Relaxed structures: MgF2

In MgF2, a fraction x of the Mg atoms was replaced by Cd. Every composition used one cell of 12 atoms with 4 of these sites, and the atoms and the lattice relaxed.

Mg3CdF8 (Immm), relaxed in r2SCAN:
{"group": "Immm", "cell": {"a": 6.345, "b": 6.673, "c": 6.776}, "sites": [["Cd", "2a", 0, 0, 0], ["F", "4i", 0, 0, 0.3179], ["F", "4j", 0, 0.5, 0.1915], ["F", "8n", 0.2254, 0.295, 0.5], ["Mg", "2b", 0, 0.5, 0.5], ["Mg", "4f", 0.2493, 0, 0.5]]}

Mg3CdF8 (Immm), relaxed in PBEsol:
{"group": "Immm", "cell": {"a": 6.36, "b": 6.7, "c": 6.788}, "sites": [["Cd", "2a", 0, 0, 0], ["F", "4i", 0, 0, 0.3178], ["F", "4j", 0, 0.5, 0.1913], ["F", "8n", 0.2263, 0.2955, 0.5], ["Mg", "2b", 0, 0.5, 0.5], ["Mg", "4f", 0.2499, 0, 0.5]]}

MgCdF4 (I41md), relaxed in PBEsol:
{"group": "I4_1md", "cell": {"a": 6.887, "c": 6.608}, "sites": [["Cd", "4a", 0, 0, 0.7472], ["F", "8b", 0, 0.1881, 0.0239], ["F", "8b", 0, 0.1988, 0.477], ["Mg", "4a", 0, 0, 0.2508]]}

MgCdF4 (I41md), relaxed in r2SCAN+D4:
{"group": "I4_1md", "cell": {"a": 6.85, "c": 6.601}, "sites": [["Cd", "4a", 0, 0, 0.7472], ["F", "8b", 0, 0.1879, 0.0251], ["F", "8b", 0, 0.1993, 0.476], ["Mg", "4a", 0, 0, 0.2505]]}

MgCd3F8 (Immm), relaxed in r2SCAN:
{"group": "Immm", "cell": {"a": 6.79, "b": 7.044, "c": 7.071}, "sites": [["Cd", "2c", 0, 0, 0.5], ["Cd", "4e", 0.2463, 0.5, 0.5], ["F", "4i", 0, 0, 0.1966], ["F", "4j", 0, 0.5, 0.2888], ["F", "8n", 0.2257, 0.3146, 0], ["Mg", "2d", 0, 0.5, 0]]}

MgCd3F8 (Immm), relaxed in PBEsol:
{"group": "Immm", "cell": {"a": 6.781, "b": 7.054, "c": 7.084}, "sites": [["Cd", "2c", 0, 0, 0.5], ["Cd", "4e", 0.2464, 0.5, 0.5], ["F", "4i", 0, 0, 0.1965], ["F", "4j", 0, 0.5, 0.2899], ["F", "8n", 0.2268, 0.3145, 0], ["Mg", "2d", 0, 0.5, 0]]}

CdF2 (P42/mnm), relaxed in r2SCAN+D4:
{"group": "P4_2/mnm", "cell": {"a": 5.087, "c": 3.514}, "sites": [["Cd", "2a", 0, 0, 0], ["F", "4f", 0.1932, 0.8068, 0.5]]}
